Pb4Zn3Te7 (R3m)

The starting structure is that of PbTe (Fm-3m), with 3/7 of the Pb replaced by Zn in one ordered arrangement.

The geometry is from PBEsol (VASP, 450 eV cutoff) under symmetry constraints. Single-point runs followed with r2SCAN (VASP). Values from the machine-learned potential PET-OMat-S follow a separate relaxation.

Computing times, on virtual CPUs of a shared Intel Xeon server
Method | k-points | One run
PBEsol (VASP) | 9×9×9 | 4.7 min on 16 CPUs
r2SCAN (VASP) | 9×9×9 | 13 min on 16 CPUs
rMS-RPBEl (VASP) | 9×9×9 | 20 min on 16 CPUs
PET-OMat-S | n/a | under 1 s on 1 CPU
One run is the wall time to compute the 14-atom cell from scratch, at fixed geometry with those k-points, plus any analysis of its bands, orbitals and charges, which differs between methods.

A machine-learned potential finds that this structure, once disturbed, distorts and gains at least 105 meV per atom. The density of states is a broadened average over interpolated bands, and can be 20% or more from the value at the Fermi level itself.

data_Pb4Zn3Te7
_symmetry_space_group_name_H-M 'R3m'
_symmetry_Int_Tables_number 160
_cell_length_a 4.282
_cell_length_b 4.282
_cell_length_c 75.256
_cell_angle_alpha 90
_cell_angle_beta 90
_cell_angle_gamma 120
loop_
_atom_site_label
_atom_site_fract_x
_atom_site_fract_y
_atom_site_fract_z
Zn1 0 0 0.5051
Zn2 0 0 0.2132
Zn3 0 0 0.6395
Te1 0 0 0.9923
Te2 0 0 0.7123
Te3 0 0 0.4319
Te4 0 0 0.1517
Te5 0 0 0.8587
Te6 0 0 0.5658
Te7 0 0 0.2861
Pb1 0 0 0.3529
Pb2 0 0 0.0724
Pb3 0 0 0.792
Pb4 0 0 0.9259

Formation energy (eV/atom): PBEsol gives −0.247, PET-OMat-S gives −0.294
Volume per atom (Å³): PBEsol gives 28.45, PET-OMat-S gives 32.91
Density of states within 0.4 eV of E_F (states/eV per atom): PBEsol gives 0.20, r2SCAN gives 0.13

It has no band gap in PBEsol.

At 0 K, PET-OMat-S finds it unstable, with imaginary vibration at the zone centre (down to 33i cm⁻¹).